Relaxed structures: Bi2RuFeO6

In Bi2RuFeO6, every Bi atom was replaced by Sc or Sb. Each began in the structure of Bi2RuFeO6, and the atoms and the lattice relaxed within its symmetry.

Bi2RuFeO6 (P4/mmm), spin-polarized, unstable to distortion according to a learned potential, relaxed in r2SCAN (VASP):
{"group": "P4/mmm", "cell": {"a": 5.582, "c": 3.902}, "sites": [["Bi", "2f", 0, 0.5, 0], ["Fe", "1b", 0, 0, 0.5], ["O", "1a", 0, 0, 0], ["O", "1c", 0.5, 0.5, 0], ["O", "4k", 0.2508, 0.2508, 0.5], ["Ru", "1d", 0.5, 0.5, 0.5]]}

Sc2RuFeO6 (P4/mmm), spin-polarized, unstable to distortion according to a learned potential, relaxed in PBEsol (VASP) (doubtful):
{"group": "P4/mmm", "cell": {"a": 5.282, "c": 3.771}, "sites": [["Fe", "1b", 0, 0, 0.5], ["O", "1a", 0, 0, 0], ["O", "1c", 0.5, 0.5, 0], ["O", "4k", 0.2436, 0.2436, 0.5], ["Ru", "1d", 0.5, 0.5, 0.5], ["Sc", "2f", 0, 0.5, 0]]}

Sb2RuFeO6 (P4/mmm), spin-polarized, unstable to distortion according to a learned potential, relaxed in PBEsol (VASP):
{"group": "P4/mmm", "cell": {"a": 5.519, "c": 3.806}, "sites": [["Fe", "1d", 0.5, 0.5, 0.5], ["O", "1a", 0, 0, 0], ["O", "1c", 0.5, 0.5, 0], ["O", "4k", 0.2496, 0.2496, 0.5], ["Ru", "1b", 0, 0, 0.5], ["Sb", "2f", 0, 0.5, 0]]}
